Relaxed structures: TaNbMo2Al12

One point defect at a time was put into TaNbMo2Al12: Al vacancy (site 2 of 6); Al-on-Mo antisite. The perfect cell has 32 atoms. Its lattice was held, and the atoms relaxed.

A neutral Al vacancy (site 2 of 6) in TaNbMo2Al12 (Pmmm), 32-atom cell, relaxed in r2SCAN (VASP):
{"group": "Cmm2", "cell": {"a": 7.581, "b": 16.825, "c": 7.66}, "sites": [["Al", "2a", 0, 0, 0.2509], ["Al", "2b", 0, 0.5, 0.2508], ["Al", "2b", 0, 0.5, 0.7493], ["Al", "4c", 0.25, 0.25, 0.5013], ["Al", "4c", 0.25, 0.25, 0.9987], ["Al", "4e", 0, 0.1218, 0.9962], ["Al", "4e", 0, 0.1226, 0.5036], ["Al", "4e", 0, 0.3742, 0.5014], ["Al", "4e", 0, 0.3748, 0.9988], ["Al", "8f", 0.2451, 0.1223, 0.7506], ["Al", "8f", 0.2494, 0.1256, 0.2494], ["Mo", "4e", 0, 0.2497, 0.2481], ["Mo", "4e", 0, 0.2497, 0.7519], ["Nb", "4d", 0.248, 0.5, 0.4979], ["Ta", "4d", 0.2481, 0.5, 0.0022]]}

A neutral Al vacancy (site 2 of 6) in TaNbMo2Al12 (Pmmm), 32-atom cell, relaxed in PBEsol (VASP):
{"group": "Cmm2", "cell": {"a": 7.589, "b": 16.82, "c": 7.641}, "sites": [["Al", "2a", 0, 0, 0.251], ["Al", "2b", 0, 0.5, 0.2509], ["Al", "2b", 0, 0.5, 0.7492], ["Al", "4c", 0.25, 0.25, 0.5014], ["Al", "4c", 0.25, 0.25, 0.9986], ["Al", "4e", 0, 0.1218, 0.9958], ["Al", "4e", 0, 0.1224, 0.5041], ["Al", "4e", 0, 0.3741, 0.5014], ["Al", "4e", 0, 0.3746, 0.9987], ["Al", "8f", 0.2449, 0.1221, 0.7504], ["Al", "8f", 0.2492, 0.1257, 0.2495], ["Mo", "4e", 0, 0.2496, 0.7515], ["Mo", "4e", 0, 0.2497, 0.2485], ["Nb", "4d", 0.248, 0.5, 0.4981], ["Ta", "4d", 0.2482, 0.5, 0.0019]]}

A neutral Al-on-Mo antisite in TaNbMo2Al12 (Pmmm), 32-atom cell, relaxed in r2SCAN (VASP):
{"group": "Cmm2", "cell": {"a": 7.581, "b": 16.825, "c": 7.66}, "sites": [["Al", "2a", 0, 0, 0.74], ["Al", "4d", 0.2424, 0.5, 0.4997], ["Al", "4d", 0.2435, 0, 0.9983], ["Al", "4e", 0, 0.1224, 0.4963], ["Al", "4e", 0, 0.1229, 0.0038], ["Al", "4e", 0, 0.248, 0.2511], ["Al", "4e", 0, 0.2495, 0.7501], ["Al", "4e", 0, 0.3755, 0.0015], ["Al", "4e", 0, 0.3766, 0.4995], ["Al", "8f", 0.2459, 0.3776, 0.7511], ["Al", "8f", 0.2484, 0.3764, 0.2492], ["Mo", "2a", 0, 0, 0.2516], ["Mo", "2b", 0, 0.5, 0.2383], ["Mo", "2b", 0, 0.5, 0.7657], ["Nb", "4c", 0.25, 0.25, 0.5002], ["Ta", "4c", 0.25, 0.25, 0.0011]]}

A neutral Al-on-Mo antisite in TaNbMo2Al12 (Pmmm), 32-atom cell, relaxed in PBEsol (VASP):
{"group": "Cmm2", "cell": {"a": 7.589, "b": 16.82, "c": 7.641}, "sites": [["Al", "2a", 0, 0, 0.7359], ["Al", "4d", 0.2377, 0.5, 0.4987], ["Al", "4d", 0.2425, 0, 0.9988], ["Al", "4e", 0, 0.1229, 0.4955], ["Al", "4e", 0, 0.1232, 0.0047], ["Al", "4e", 0, 0.2483, 0.2514], ["Al", "4e", 0, 0.2492, 0.7503], ["Al", "4e", 0, 0.3755, 0.0019], ["Al", "4e", 0, 0.3767, 0.4992], ["Al", "8f", 0.2448, 0.3773, 0.7513], ["Al", "8f", 0.248, 0.3764, 0.2493], ["Mo", "2a", 0, 0, 0.2532], ["Mo", "2b", 0, 0.5, 0.235], ["Mo", "2b", 0, 0.5, 0.7691], ["Nb", "4c", 0.25, 0.25, 0.5006], ["Ta", "4c", 0.25, 0.25, 0.0011]]}
